Relaxed structures: SrMg2O3

Films of SrMg2O3 with (010) faces were cut to different thicknesses. Each has the bulk's composition, and bare surfaces. Indices refer to the conventional cell of the ordered crystal (Immm). The in-plane lattice was held at the bulk's, and all atoms relaxed.

SrMg2O3 (Immm), relaxed in HSE06:
{"group": "Immm", "cell": {"a": 3.352, "b": 4.136, "c": 10.543}, "sites": [["Mg", "4j", 0, 0.5, 0.1895], ["O", "2d", 0, 0.5, 0], ["O", "4i", 0, 0, 0.2013], ["Sr", "2b", 0, 0.5, 0.5]]}

SrMg2O3 (Immm), relaxed in PBEsol:
{"group": "Immm", "cell": {"a": 3.334, "b": 4.138, "c": 10.567}, "sites": [["Mg", "4j", 0, 0.5, 0.1892], ["O", "2d", 0, 0.5, 0], ["O", "4i", 0, 0, 0.1995], ["Sr", "2b", 0, 0.5, 0.5]]}

SrMg2O3 (Immm), relaxed in r2SCAN+D3(BJ)-ATM:
{"group": "Immm", "cell": {"a": 3.34, "b": 4.128, "c": 10.52}, "sites": [["Mg", "4j", 0, 0.5, 0.1895], ["O", "2d", 0, 0.5, 0], ["O", "4i", 0, 0, 0.2011], ["Sr", "2b", 0, 0.5, 0.5]]}

The (010) surface of SrMg2O3 (Immm), 4.1 Å film, relaxed in HSE06:
12
Lattice="3.3522 0 0 0 10.5428 0 0 0 15.0688" pbc="T T F"
O 0.838 3.071 6.409
O 0.838 7.471 6.409
Mg 2.514 1.959 6.569
Sr 2.514 5.271 6.589
Mg 2.514 8.584 6.569
O 2.514 0 6.753
O 0.838 5.271 8.316
Sr 0.838 0 8.48
Mg 0.838 3.312 8.5
Mg 0.838 7.231 8.5
O 2.514 2.2 8.66
O 2.514 8.343 8.66

The (010) surface of SrMg2O3 (Immm), 4.1 Å film, relaxed in PBEsol:
12
Lattice="3.3342 0 0 0 10.5668 0 0 0 15.0688" pbc="T T F"
O 0.834 3.105 6.41
O 0.834 7.462 6.41
Mg 2.501 1.969 6.558
Sr 2.501 5.283 6.597
Mg 2.501 8.598 6.558
O 2.501 0 6.743
O 0.834 5.283 8.326
Sr 0.834 0 8.472
Mg 0.834 3.315 8.51
Mg 0.834 7.252 8.51
O 2.501 2.178 8.659
O 2.501 8.388 8.659

The (010) surface of SrMg2O3 (Immm), 4.1 Å film, relaxed in r2SCAN:
12
Lattice="3.3543 0 0 0 10.5496 0 0 0 15.0688" pbc="T T F"
O 0.839 3.077 6.412
O 0.839 7.472 6.412
Mg 2.516 1.96 6.564
Sr 2.516 5.275 6.58
Mg 2.516 8.589 6.564
O 2.516 0 6.748
O 0.839 5.275 8.32
Sr 0.839 0 8.489
Mg 0.839 3.314 8.505
Mg 0.839 7.235 8.505
O 2.516 2.197 8.657
O 2.516 8.352 8.657

The (010) surface of SrMg2O3 (Immm), 4.1 Å film, relaxed in r2SCAN+D3(BJ)-ATM:
12
Lattice="3.3406 0 0 0 10.5193 0 0 0 15.0688" pbc="T T F"
O 0.835 3.075 6.411
O 0.835 7.444 6.411
Mg 2.505 1.955 6.561
Sr 2.505 5.26 6.578
Mg 2.505 8.565 6.561
O 2.505 0 6.742
O 0.835 5.26 8.327
Sr 0.835 0 8.491
Mg 0.835 3.305 8.508
Mg 0.835 7.214 8.508
O 2.505 2.185 8.658
O 2.505 8.335 8.658

The (010) surface of SrMg2O3 (Immm), 6.2 Å film, relaxed in HSE06:
18
Lattice="3.3522 0 0 0 10.5428 0 0 0 17.1377" pbc="T T F"
O 0.838 3.193 6.425
O 0.838 7.35 6.425
Mg 2.514 1.955 6.537
Mg 2.514 8.588 6.537
Sr 2.514 5.271 6.598
O 2.514 0 6.661
Sr 0.838 0 8.569
O 2.514 2.239 8.569
Mg 0.838 3.269 8.569
O 0.838 5.271 8.569
Mg 0.838 7.274 8.569
O 2.514 8.304 8.569
O 2.514 0 10.477
Sr 2.514 5.271 10.54
Mg 2.514 1.955 10.601
Mg 2.514 8.588 10.601
O 0.838 3.193 10.713
O 0.838 7.35 10.713

The (010) surface of SrMg2O3 (Immm), 6.2 Å film, relaxed in PBEsol:
18
Lattice="3.3342 0 0 0 10.5668 0 0 0 17.1377" pbc="T T F"
O 0.834 3.221 6.427
O 0.834 7.346 6.427
Mg 2.501 1.961 6.527
Mg 2.501 8.606 6.527
Sr 2.501 5.283 6.607
O 2.501 0 6.658
Sr 0.834 0 8.569
O 2.501 2.217 8.569
Mg 0.834 3.274 8.569
O 0.834 5.283 8.569
Mg 0.834 7.293 8.569
O 2.501 8.35 8.569
O 2.501 0 10.48
Sr 2.501 5.283 10.531
Mg 2.501 1.961 10.611
Mg 2.501 8.606 10.611
O 0.834 3.221 10.711
O 0.834 7.346 10.711

The (010) surface of SrMg2O3 (Immm), 6.2 Å film, relaxed in r2SCAN:
18
Lattice="3.3543 0 0 0 10.5496 0 0 0 17.1377" pbc="T T F"
O 0.839 3.194 6.427
O 0.839 7.355 6.427
Mg 2.516 1.956 6.531
Mg 2.516 8.593 6.531
Sr 2.516 5.275 6.593
O 2.516 0 6.656
Sr 0.839 0 8.569
O 2.516 2.235 8.569
Mg 0.839 3.269 8.569
O 0.839 5.275 8.569
Mg 0.839 7.28 8.569
O 2.516 8.315 8.569
O 2.516 0 10.481
Sr 2.516 5.275 10.545
Mg 2.516 1.956 10.606
Mg 2.516 8.593 10.606
O 0.839 3.194 10.71
O 0.839 7.355 10.71

The (010) surface of SrMg2O3 (Immm), 6.2 Å film, relaxed in r2SCAN+D3(BJ)-ATM:
18
Lattice="3.3406 0 0 0 10.5193 0 0 0 17.1377" pbc="T T F"
O 0.835 3.188 6.428
O 0.835 7.331 6.428
Mg 2.505 1.951 6.531
Mg 2.505 8.569 6.531
Sr 2.505 5.26 6.592
O 2.505 0 6.653
Sr 0.835 0 8.569
O 2.505 2.223 8.569
Mg 0.835 3.26 8.569
O 0.835 5.26 8.569
Mg 0.835 7.259 8.569
O 2.505 8.297 8.569
O 2.505 0 10.485
Sr 2.505 5.26 10.545
Mg 2.505 1.951 10.607
Mg 2.505 8.569 10.607
O 0.835 3.188 10.71
O 0.835 7.331 10.71

The (010) surface of SrMg2O3 (Immm), 8.3 Å film, relaxed in HSE06:
24
Lattice="3.3522 0 0 0 10.5428 0 0 0 19.2065" pbc="T T F"
O 0.838 3.152 6.428
O 0.838 7.391 6.428
Mg 2.514 1.959 6.526
Mg 2.514 8.583 6.526
Sr 2.514 5.271 6.629
O 2.514 0 6.651
Sr 0.838 0 8.483
O 0.838 5.271 8.499
O 2.514 2.157 8.574
Mg 0.838 3.264 8.566
Mg 0.838 7.279 8.566
O 2.514 8.386 8.574
Mg 2.514 2.008 10.641
O 0.838 3.114 10.632
O 0.838 7.428 10.632
Mg 2.514 8.535 10.641
O 2.514 0 10.708
Sr 2.514 5.271 10.723
Sr 0.838 0 12.578
O 0.838 5.271 12.555
Mg 0.838 3.312 12.681
Mg 0.838 7.231 12.681
O 2.514 2.12 12.778
O 2.514 8.423 12.778

The (010) surface of SrMg2O3 (Immm), 8.3 Å film, relaxed in PBEsol:
24
Lattice="3.3342 0 0 0 10.5668 0 0 0 19.2065" pbc="T T F"
O 0.834 3.179 6.427
O 0.834 7.387 6.427
Mg 2.501 1.966 6.516
Mg 2.501 8.6 6.516
Sr 2.501 5.283 6.634
O 2.501 0 6.651
Sr 0.834 0 8.484
O 0.834 5.283 8.497
O 2.501 2.139 8.574
Mg 0.834 3.272 8.565
Mg 0.834 7.294 8.565
O 2.501 8.427 8.574
Mg 2.501 2.011 10.642
O 0.834 3.144 10.633
O 0.834 7.423 10.633
Mg 2.501 8.556 10.642
O 2.501 0 10.71
Sr 2.501 5.283 10.723
Sr 0.834 0 12.573
O 0.834 5.283 12.556
Mg 0.834 3.317 12.691
Mg 0.834 7.25 12.691
O 2.501 2.104 12.779
O 2.501 8.463 12.779

The (010) surface of SrMg2O3 (Immm), 8.3 Å film, relaxed in r2SCAN:
24
Lattice="3.3543 0 0 0 10.5496 0 0 0 19.2065" pbc="T T F"
O 0.839 3.157 6.429
O 0.839 7.393 6.429
Mg 2.516 1.96 6.521
Mg 2.516 8.589 6.521
O 2.516 0 6.649
Sr 2.516 5.275 6.62
Sr 0.839 0 8.492
O 0.839 5.275 8.504
O 2.516 2.158 8.573
Mg 0.839 3.266 8.566
Mg 0.839 7.284 8.566
O 2.516 8.391 8.573
Mg 2.516 2.009 10.641
O 0.839 3.117 10.634
O 0.839 7.433 10.634
Mg 2.516 8.54 10.641
O 2.516 0 10.703
Sr 2.516 5.275 10.715
Sr 0.839 0 12.586
O 0.839 5.275 12.558
Mg 0.839 3.314 12.685
Mg 0.839 7.235 12.685
O 2.516 2.118 12.777
O 2.516 8.432 12.777

The (010) surface of SrMg2O3 (Immm), 8.3 Å film, relaxed in r2SCAN+D3(BJ)-ATM:
24
Lattice="3.3406 0 0 0 10.5193 0 0 0 19.2065" pbc="T T F"
O 0.835 3.152 6.432
O 0.835 7.368 6.432
Mg 2.505 1.955 6.524
Mg 2.505 8.565 6.524
O 2.505 0 6.648
Sr 2.505 5.26 6.622
Sr 0.835 0 8.496
O 0.835 5.26 8.508
O 2.505 2.148 8.574
Mg 0.835 3.257 8.568
Mg 0.835 7.262 8.568
O 2.505 8.371 8.574
Mg 2.505 2.002 10.639
O 0.835 3.111 10.632
O 0.835 7.408 10.632
Mg 2.505 8.517 10.639
O 2.505 0 10.698
Sr 2.505 5.26 10.71
Sr 0.835 0 12.585
O 0.835 5.26 12.558
Mg 0.835 3.305 12.683
Mg 0.835 7.214 12.683
O 2.505 2.108 12.774
O 2.505 8.411 12.774
